Crystal record: SmNiSi3 (Cmmm)

The starting structure is Materials Project mp-10283.

VASP relaxed the atoms and the lattice in PBE, with PBE PAW potentials (Si, Ni_pv, Sm_3), a 520 eV cutoff, Gaussian smearing of 0.1 eV and 7×7×7 k-points along the computed cell's own vectors. The spins are collinear and spin–orbit coupling is left out, so no moment has an orbital part. An atom's moment is the part within a sphere round it, so the atoms' moments needn't add up to the cell's.

Computing times, on virtual CPUs of a shared Intel Xeon server
Method | k-points | Work | Runs | Total CPU time
PBE (VASP) | 7×7×7 | 1 cell of 10 atoms, relaxed | 6 | 2.4 h
A total includes any relaxation, mostly from another method's geometry, and further runs for band edges, spin states, other properties or references, whose cells and meshes can differ.

The 4f electrons of Sm are frozen in the core, as in Sm³⁺, so no computed moment includes theirs. By Hund's rules the free ion has 0.71 μB, from spin and orbit together, and a crystal's field can lower that. The PBE formation energy is against the pure elements, each relaxed by the same method, and has no fitted corrections. In a test on known compounds, such values lay typically 0.05 eV per atom from measured enthalpies, and over 0.18 in one case of ten. It doesn't show whether the crystal is stable against other compounds.

The crystal is orthorhombic, Cmmm (No. 65), with a = 3.969 Å, b = 21.198 Å, c = 4.017 Å. These and the sites are of the conventional cell, and the computed one has 10 atoms.

Element | Site | Position | Spin moment in PBE, without the 4f electrons of Sm (μB)
Si | 4j | 0, 0.0555, 1/2 | 0.00
Si | 4j | 0, 0.2826, 1/2 | 0.00
Si | 4i | 0, 0.4444, 0 | 0.00
Ni | 4j | 0, 0.3911, 1/2 | 0.00
Sm | 4i | 0, 0.1684, 0 | 0.00

Property | Method and value
Net spin moment of the 10-atom cell, without the 4f electrons of Sm | PBE gives 0.00 μB
Formation energy | PBE gives −0.677 eV/atom
Volume | PBE gives 16.90 Å³ per atom

In PBE the state given has no atom with a moment of 0.1 μB or more, and no gap or one of under 0.1 eV. Its spins started with sizes of 1.5 μB on Ni. The crystal was first relaxed from a start with parallel spins, and two other patterns of signs were then tried at that geometry. Both ended with much the same moments as the first. An order that wasn't tried may lie lower. The relaxation kept the symmetry of the atoms and their starting spins. Any distortions of under 0.02 Å were then averaged out.